Computed properties of ZnAsS (Pmn21)

This crystal was modelled from NiAsS (Pmn21) by replacing Ni by Zn.

r2SCAN: meta-GGA DFT (our DFT code), gave the structure
PBEsol: plane-wave DFT (our DFT code), relaxed for itself

Computing times, on virtual CPUs of a shared AMD EPYC server
Method | k-points | One run
r2SCAN (our DFT code) | 11×8×7 | 1.7 min on 1 CPU
PBEsol (our DFT code) | 11×8×7 | 51 s on 1 CPU
r2SCAN+rVV10 (our DFT code) | 11×8×7 | 54 s on 1 CPU
HSE06 (our DFT code) | 9×7×6 | 3.3 min on 4 CPUs
HSE03+SOC (our DFT code) | 9×7×6 | 3.6 min on 16 CPUs
One run is the wall time to compute the 6-atom cell from scratch, at fixed geometry with those k-points, plus any analysis of its bands, orbitals and charges, which differs between methods.

The formation energy's elemental references include the S8 molecule. The plasma energy is the unscreened one, from the bands' slopes on the Fermi surface, which was sampled on a fine grid of its own, and not on the k-mesh. It is not the plasmon's energy, which is shifted by transitions between bands. Among metals that have been measured, Drude fits to optical data mostly come within 10% of such values for simple and noble metals. They are up to about 40% lower for transition metals and their compounds, and lower still for strongly correlated ones. The mean over directions is a root mean square. The product ρλ of resistivity and mean free path follows from the Fermi surface alone, which was sampled on a fine grid of its own, and not on the k-mesh. It assumes one mean free path λ for all electrons, and gives neither ρ nor λ by itself. The smaller it is, the less resistivity a thin film's or wire's surfaces add. As a guide to real films it is rough: among metals that have been measured, fits to resistivity against thickness match it for some, and are larger for most, at times tenfold. The mean over directions is a harmonic one.

The crystal is orthorhombic, Pmn21 (No. 31), with a = 3.482 Å, b = 5.151 Å, c = 6.320 Å. Its sites are S 2a (0, 0.091, 0.607); Zn 2a (0, 0.225, 0.012); As 2a (0, 0.423, 0.386).

Property | Method and value
Formation energy (eV/atom) | r2SCAN gives −0.250, PBEsol gives −0.190
Volume per atom (Å³) | r2SCAN gives 18.89, PBEsol gives 18.26
Drude plasma energy (mean over directions), in eV | r2SCAN gives 4.49, PBEsol gives 4.61
Resistivity times mean free path, ρλ (mean over directions), in 10⁻¹⁶ Ω m² | r2SCAN gives 17.7, PBEsol gives 17.1

It has no band gap in r2SCAN, and the states at the Fermi level are mainly As p and S p. It has none in HSE06 or HSE03+SOC either. BEEF-vdW in the program VASP disagrees on the volume per atom, giving 20.75 Å³.

At 0 K, PBEsol finds an imaginary vibration in a supercell of 96 atoms, which may only come from too few k-points, though PBEsol in the program VASP finds no imaginary vibration at the zone centre.